Relaxed structures: AlF3

One point defect at a time was put into AlF3: F vacancy; Al vacancy; F interstitial. The perfect cell has 32 atoms. Its lattice was held, and the atoms relaxed.

A neutral F vacancy in AlF3 (R-3c), 32-atom cell, spin-polarized, relaxed in PBE (VASP):
{"group": "C2", "cell": {"a": 10.234, "b": 10.105, "c": 7.191, "beta": 91.02}, "sites": [["Al", "4c", 0, 0.0001, 0.2499], ["Al", "4c", 0.0001, 0.4992, 0.2544], ["Al", "4c", 0.2499, 0.7498, 0.2509], ["Al", "4c", 0.2499, 0.7499, 0.7491], ["F", "2a", 0, 0.4773, 0], ["F", "2a", 0, 0.9702, 0], ["F", "2b", 0, 0.0298, 0.5], ["F", "4c", 0.1075, 0.642, 0.2331], ["F", "4c", 0.1081, 0.3574, 0.7231], ["F", "4c", 0.1086, 0.8587, 0.7201], ["F", "4c", 0.1086, 0.1415, 0.2194], ["F", "4c", 0.1414, 0.6079, 0.7681], ["F", "4c", 0.1418, 0.8919, 0.2791], ["F", "4c", 0.1418, 0.1082, 0.78], ["F", "4c", 0.1422, 0.3917, 0.278], ["F", "4c", 0.2463, 0.7758, 0.9999], ["F", "4c", 0.2464, 0.2227, 0.4999]]}

A neutral Al vacancy in AlF3 (R-3c), 32-atom cell, spin-polarized, relaxed in PBE (VASP):
{"group": "R-3", "cell": {"a": 10.105, "c": 12.612}, "sites": [["Al", "3b", 0, 0, 0.5], ["Al", "9d", 0, 0.5, 0.5], ["Al", "9e", 0, 0.5, 0], ["F", "18f", 0.0088, 0.7754, 0.7407], ["F", "18f", 0.011, 0.7349, 0.2402], ["F", "18f", 0.049, 0.8834, 0.4159], ["F", "18f", 0.0777, 0.1666, 0.9164]]}

A neutral F interstitial in AlF3 (R-3c), 32-atom cell, spin-polarized, relaxed in PBE (VASP):
{"group": "R3", "cell": {"a": 10.105, "c": 12.612}, "sites": [["Al", "3a", 0, 0, 0.001], ["Al", "3a", 0, 0, 0.5009], ["Al", "9b", 0.0011, 0.5001, 0.0002], ["Al", "9b", 0.1667, 0.3344, 0.835], ["F", "3a", 0, 0, 0.751], ["F", "9b", 0.0001, 0.7232, 0.2509], ["F", "9b", 0.0001, 0.7693, 0.7509], ["F", "9b", 0.0561, 0.8902, 0.4168], ["F", "9b", 0.0566, 0.3899, 0.4177], ["F", "9b", 0.0576, 0.1699, 0.9206], ["F", "9b", 0.1124, 0.4457, 0.9177], ["F", "9b", 0.166, 0.1097, 0.0851], ["F", "9b", 0.1699, 0.0574, 0.5813]]}
